Relaxed structures: Sb4SeTe5

In Sb4SeTe5, one Se atom in 4 was replaced by P, S or As. All runs used one cell of 40 atoms, in which the atoms and the lattice relaxed.

Sb4SeTe5 (R3m), relaxed in rev-vdW-DF2 (VASP):
{"group": "R3m", "cell": {"a": 4.274, "c": 59.961}, "sites": [["Sb", "3a", 0, 0, 0.2025], ["Sb", "3a", 0, 0, 0.2982], ["Sb", "3a", 0, 0, 0.6984], ["Sb", "3a", 0, 0, 0.8024], ["Se", "3a", 0, 0, 0.8936], ["Te", "3a", 0, 0, 0.1066], ["Te", "3a", 0, 0, 0.3942], ["Te", "3a", 0, 0, 0.5028], ["Te", "3a", 0, 0, 0.6027], ["Te", "3a", 0, 0, 0.9987]]}

Sb4SeTe5 (R3m), relaxed in LDA (CP2K):
{"group": "R3m", "cell": {"a": 4.233, "c": 58.566}, "sites": [["Sb", "3a", 0, 0, 0.1976], ["Sb", "3a", 0, 0, 0.3016], ["Sb", "3a", 0, 0, 0.7023], ["Sb", "3a", 0, 0, 0.797], ["Se", "3a", 0, 0, 0.1056], ["Te", "3a", 0, 0, 0.0016], ["Te", "3a", 0, 0, 0.3982], ["Te", "3a", 0, 0, 0.4969], ["Te", "3a", 0, 0, 0.6055], ["Te", "3a", 0, 0, 0.8937]]}

P substituting for Se in Sb4SeTe5 (R3m), 1 in 4, relaxed in r2SCAN+D3(BJ) (VASP):
{"group": "R3m", "cell": {"a": 8.417, "c": 60.84}, "sites": [["P", "3a", 0, 0, 0.1078], ["Sb", "3a", 0, 0, 0.1972], ["Sb", "3a", 0, 0, 0.3025], ["Sb", "3a", 0, 0, 0.7023], ["Sb", "3a", 0, 0, 0.7974], ["Sb", "9b", 0.0002, 0.5001, 0.7017], ["Sb", "9b", 0.0043, 0.5021, 0.1963], ["Sb", "9b", 0.0178, 0.5089, 0.7967], ["Sb", "9b", 0.1669, 0.3337, 0.6357], ["Se", "9b", 0.1693, 0.3386, 0.4402], ["Te", "3a", 0, 0, 0.0018], ["Te", "3a", 0, 0, 0.3967], ["Te", "3a", 0, 0, 0.4982], ["Te", "3a", 0, 0, 0.6072], ["Te", "3a", 0, 0, 0.892], ["Te", "9b", 0, 0.5, 0.6071], ["Te", "9b", 0.1669, 0.3338, 0.3352], ["Te", "9b", 0.1672, 0.3344, 0.8304], ["Te", "9b", 0.1672, 0.3344, 0.2254], ["Te", "9b", 0.1677, 0.3354, 0.7303]]}

P substituting for Se in Sb4SeTe5 (R3m), 1 in 4, relaxed in rev-vdW-DF2 (VASP):
{"group": "R3m", "cell": {"a": 8.485, "c": 60.027}, "sites": [["P", "3a", 0, 0, 0.894], ["Sb", "3a", 0, 0, 0.2026], ["Sb", "3a", 0, 0, 0.2967], ["Sb", "3a", 0, 0, 0.6981], ["Sb", "3a", 0, 0, 0.8017], ["Sb", "9b", 0.0001, 0.5, 0.2976], ["Sb", "9b", 0.0009, 0.5004, 0.6983], ["Sb", "9b", 0.1687, 0.3374, 0.1365], ["Sb", "9b", 0.1748, 0.3497, 0.5375], ["Se", "9b", 0.0038, 0.5019, 0.8945], ["Te", "3a", 0, 0, 0.1068], ["Te", "3a", 0, 0, 0.3942], ["Te", "3a", 0, 0, 0.5022], ["Te", "3a", 0, 0, 0.602], ["Te", "3a", 0, 0, 0.9982], ["Te", "9b", 0, 0.5, 0.3944], ["Te", "9b", 0.0009, 0.5005, 0.9982], ["Te", "9b", 0.0015, 0.5007, 0.503], ["Te", "9b", 0.0016, 0.5008, 0.1064], ["Te", "9b", 0.0032, 0.5016, 0.6015]]}

P substituting for Se in Sb4SeTe5 (R3m), 1 in 4, relaxed in LDA (CP2K):
{"group": "R3m", "cell": {"a": 8.401, "c": 58.752}, "sites": [["P", "3a", 0, 0, 0.8947], ["Sb", "3a", 0, 0, 0.2028], ["Sb", "3a", 0, 0, 0.2963], ["Sb", "3a", 0, 0, 0.6981], ["Sb", "3a", 0, 0, 0.8015], ["Sb", "9b", 0, 0.5, 0.2972], ["Sb", "9b", 0.0009, 0.5004, 0.6983], ["Sb", "9b", 0.1686, 0.3372, 0.1365], ["Sb", "9b", 0.1743, 0.3487, 0.5379], ["Se", "9b", 0.0031, 0.5015, 0.8951], ["Te", "3a", 0, 0, 0.1066], ["Te", "3a", 0, 0, 0.3944], ["Te", "3a", 0, 0, 0.5025], ["Te", "3a", 0, 0, 0.6013], ["Te", "3a", 0, 0, 0.998], ["Te", "9b", 0.0008, 0.5004, 0.998], ["Te", "9b", 0.0014, 0.5007, 0.5032], ["Te", "9b", 0.0018, 0.5009, 0.1062], ["Te", "9b", 0.0034, 0.5017, 0.6009], ["Te", "9b", 0.1667, 0.3335, 0.728]]}

S substituting for Se in Sb4SeTe5 (R3m), 1 in 4, relaxed in r2SCAN+D3(BJ) (VASP):
{"group": "R3m", "cell": {"a": 8.461, "c": 61.024}, "sites": [["S", "3a", 0, 0, 0.889], ["Sb", "3a", 0, 0, 0.203], ["Sb", "3a", 0, 0, 0.2985], ["Sb", "3a", 0, 0, 0.6975], ["Sb", "3a", 0, 0, 0.804], ["Sb", "9b", 0.1667, 0.3335, 0.0311], ["Sb", "9b", 0.1668, 0.3335, 0.6324], ["Sb", "9b", 0.1675, 0.3349, 0.1364], ["Sb", "9b", 0.17, 0.34, 0.5351], ["Se", "9b", 0.0029, 0.5015, 0.8922], ["Te", "3a", 0, 0, 0.1082], ["Te", "3a", 0, 0, 0.3926], ["Te", "3a", 0, 0, 0.5033], ["Te", "3a", 0, 0, 0.6044], ["Te", "3a", 0, 0, 0.9987], ["Te", "9b", 0.0001, 0.5, 0.5028], ["Te", "9b", 0.0005, 0.5003, 0.3926], ["Te", "9b", 0.0008, 0.5004, 0.9986], ["Te", "9b", 0.0024, 0.5012, 0.6042], ["Te", "9b", 0.1667, 0.3335, 0.4416]]}

S substituting for Se in Sb4SeTe5 (R3m), 1 in 4, relaxed in rev-vdW-DF2 (VASP):
{"group": "R3m", "cell": {"a": 8.535, "c": 59.886}, "sites": [["S", "3a", 0, 0, 0.8909], ["Sb", "3a", 0, 0, 0.2033], ["Sb", "3a", 0, 0, 0.2975], ["Sb", "3a", 0, 0, 0.6982], ["Sb", "3a", 0, 0, 0.8029], ["Sb", "9b", 0.1667, 0.3335, 0.0318], ["Sb", "9b", 0.1668, 0.3335, 0.6315], ["Sb", "9b", 0.1673, 0.3345, 0.1358], ["Sb", "9b", 0.1698, 0.3395, 0.5361], ["Se", "9b", 0.0017, 0.5009, 0.8939], ["Te", "3a", 0, 0, 0.1068], ["Te", "3a", 0, 0, 0.3943], ["Te", "3a", 0, 0, 0.5036], ["Te", "3a", 0, 0, 0.6026], ["Te", "3a", 0, 0, 0.9987], ["Te", "9b", 0.0005, 0.5002, 0.3943], ["Te", "9b", 0.0009, 0.5004, 0.9985], ["Te", "9b", 0.0026, 0.5013, 0.6024], ["Te", "9b", 0.1667, 0.3334, 0.44], ["Te", "9b", 0.1668, 0.3335, 0.8363]]}

S substituting for Se in Sb4SeTe5 (R3m), 1 in 4, relaxed in LDA (CP2K):
{"group": "R3m", "cell": {"a": 8.454, "c": 58.471}, "sites": [["S", "3a", 0, 0, 0.8922], ["Sb", "3a", 0, 0, 0.2036], ["Sb", "3a", 0, 0, 0.2968], ["Sb", "3a", 0, 0, 0.698], ["Sb", "3a", 0, 0, 0.8027], ["Sb", "9b", 0.1667, 0.3334, 0.0317], ["Sb", "9b", 0.1668, 0.3336, 0.6309], ["Sb", "9b", 0.1671, 0.3343, 0.1358], ["Sb", "9b", 0.1696, 0.3391, 0.5367], ["Se", "9b", 0.0016, 0.5008, 0.8948], ["Te", "3a", 0, 0, 0.1065], ["Te", "3a", 0, 0, 0.3946], ["Te", "3a", 0, 0, 0.5041], ["Te", "3a", 0, 0, 0.6017], ["Te", "3a", 0, 0, 0.9984], ["Te", "9b", 0, 0.5, 0.5034], ["Te", "9b", 0.0001, 0.5, 0.1064], ["Te", "9b", 0.0005, 0.5002, 0.3945], ["Te", "9b", 0.0007, 0.5004, 0.9982], ["Te", "9b", 0.0026, 0.5013, 0.6014]]}

As substituting for Se in Sb4SeTe5 (R3m), 1 in 4, relaxed in r2SCAN+D3(BJ) (VASP):
{"group": "R3m", "cell": {"a": 8.429, "c": 60.849}, "sites": [["As", "3a", 0, 0, 0.8947], ["Sb", "3a", 0, 0, 0.2004], ["Sb", "3a", 0, 0, 0.2979], ["Sb", "3a", 0, 0, 0.6976], ["Sb", "3a", 0, 0, 0.8012], ["Sb", "9b", 0.0002, 0.5001, 0.2983], ["Sb", "9b", 0.0007, 0.5004, 0.6976], ["Sb", "9b", 0.1676, 0.3352, 0.1374], ["Sb", "9b", 0.1707, 0.3414, 0.5371], ["Se", "9b", 0.0002, 0.5001, 0.8928], ["Te", "3a", 0, 0, 0.1082], ["Te", "3a", 0, 0, 0.3927], ["Te", "3a", 0, 0, 0.5018], ["Te", "3a", 0, 0, 0.6035], ["Te", "3a", 0, 0, 0.9982], ["Te", "9b", 0.0003, 0.5002, 0.9981], ["Te", "9b", 0.0011, 0.5005, 0.6032], ["Te", "9b", 0.0017, 0.5008, 0.5028], ["Te", "9b", 0.0026, 0.5013, 0.1078], ["Te", "9b", 0.1667, 0.3335, 0.7261]]}

As substituting for Se in Sb4SeTe5 (R3m), 1 in 4, relaxed in rev-vdW-DF2 (VASP):
{"group": "R3m", "cell": {"a": 8.498, "c": 60.067}, "sites": [["As", "3a", 0, 0, 0.104], ["Sb", "3a", 0, 0, 0.1992], ["Sb", "3a", 0, 0, 0.3015], ["Sb", "3a", 0, 0, 0.7025], ["Sb", "3a", 0, 0, 0.7987], ["Sb", "9b", 0.0024, 0.5012, 0.1968], ["Sb", "9b", 0.0082, 0.5041, 0.7959], ["Sb", "9b", 0.1668, 0.3336, 0.0356], ["Sb", "9b", 0.1671, 0.3342, 0.635], ["Se", "9b", 0.1671, 0.3342, 0.4393], ["Te", "3a", 0, 0, 0.0018], ["Te", "3a", 0, 0, 0.3979], ["Te", "3a", 0, 0, 0.4982], ["Te", "3a", 0, 0, 0.6058], ["Te", "3a", 0, 0, 0.8932], ["Te", "9b", 0.0005, 0.5002, 0.6056], ["Te", "9b", 0.1668, 0.3336, 0.335], ["Te", "9b", 0.1674, 0.3348, 0.7315], ["Te", "9b", 0.1676, 0.3352, 0.8306], ["Te", "9b", 0.1678, 0.3357, 0.2271]]}

As substituting for Se in Sb4SeTe5 (R3m), 1 in 4, relaxed in LDA (CP2K):
{"group": "R3m", "cell": {"a": 8.414, "c": 58.796}, "sites": [["As", "3a", 0, 0, 0.8964], ["Sb", "3a", 0, 0, 0.2018], ["Sb", "3a", 0, 0, 0.297], ["Sb", "3a", 0, 0, 0.6985], ["Sb", "3a", 0, 0, 0.8009], ["Sb", "9b", 0.0003, 0.5001, 0.2973], ["Sb", "9b", 0.0008, 0.5004, 0.6983], ["Sb", "9b", 0.1679, 0.3359, 0.1365], ["Sb", "9b", 0.1708, 0.3415, 0.5378], ["Se", "9b", 0.0007, 0.5003, 0.8947], ["Te", "3a", 0, 0, 0.1066], ["Te", "3a", 0, 0, 0.3944], ["Te", "3a", 0, 0, 0.5021], ["Te", "3a", 0, 0, 0.6015], ["Te", "3a", 0, 0, 0.9981], ["Te", "9b", 0.0004, 0.5002, 0.9981], ["Te", "9b", 0.0016, 0.5008, 0.503], ["Te", "9b", 0.002, 0.501, 0.6012], ["Te", "9b", 0.0023, 0.5011, 0.106], ["Te", "9b", 0.1669, 0.3338, 0.728]]}
